Tetragonal HfMo3N4 from first principles

HfMo3N4 was modelled from HfTi3N4 (I4/mmm; itself made from TiN by substitution) by replacing Ti by Mo.

Our DFT code relaxed the cell in r2SCAN, with our DFT code's soft PAW datasets, plane waves to 500 eV, Gaussian smearing of 0.1 eV. A copy was also relaxed with the hybrid HSE06 (our DFT code), PBEsol (our DFT code) and the machine-learned potential MACE-MPA-0.

Computing times, on virtual CPUs of a shared AMD EPYC server
Method | k-points | One run
r2SCAN (our DFT code) | 12×12×12 | 76 s on 1 CPU
r2SCAN (VASP) | 12×12×12 | not given
PBEsol (our DFT code) | 12×12×12 | 54 s on 1 CPU
r2SCAN+D3(BJ) (our DFT code) | 12×12×12 | 48 s on 1 CPU
HSE06 (our DFT code) | 10×10×10 | 46 s on 12 CPUs
MACE-MPA-0 | n/a | under 1 s on 1 CPU
One run is the wall time to compute the 8-atom cell from scratch, at fixed geometry with those k-points, plus any analysis of its bands, orbitals and charges, which differs between methods.

A machine-learned potential finds that this structure, once disturbed, distorts and gains at least 162 meV per atom. HSE06 tends to make a metal's bands too wide and its moments too large, so a GGA is often nearer to measurement. The density of states is a broadened average over interpolated bands, and can be 20% or more from the value at the Fermi level itself.

data_HfMo3N4
_symmetry_space_group_name_H-M 'I4/mmm'
_symmetry_Int_Tables_number 139
_cell_length_a 4.391
_cell_length_b 4.391
_cell_length_c 8.697
_cell_angle_alpha 90
_cell_angle_beta 90
_cell_angle_gamma 90
loop_
_atom_site_label
_atom_site_fract_x
_atom_site_fract_y
_atom_site_fract_z
N1 0 0.5 0
N2 0 0 0.2532
Mo1 0 0.5 0.25
Mo2 0 0 0.5
Hf1 0 0 0

Formation energy (eV/atom): r2SCAN gives −0.575, HSE06 gives −0.426, PBEsol gives −0.647, MACE-MPA-0 gives −0.539
Volume per atom (Å³): r2SCAN gives 10.48, HSE06 gives 10.29, PBEsol gives 10.26, MACE-MPA-0 gives 10.85
Density of states at E_F (states/eV per atom): r2SCAN gives 0.64, HSE06 gives 0.48, PBEsol gives 0.64
Highest phonon at Γ (cm⁻¹): PBEsol gives 593, MACE-MPA-0 gives 444

It has no band gap in r2SCAN, and the states at the Fermi level are mainly Mo d. It has none in HSE06 either. In VASP, r2SCAN gives a formation energy of −0.634 eV/atom.

At 0 K, PBEsol finds it unstable, with imaginary vibration at the zone centre (down to 305i cm⁻¹).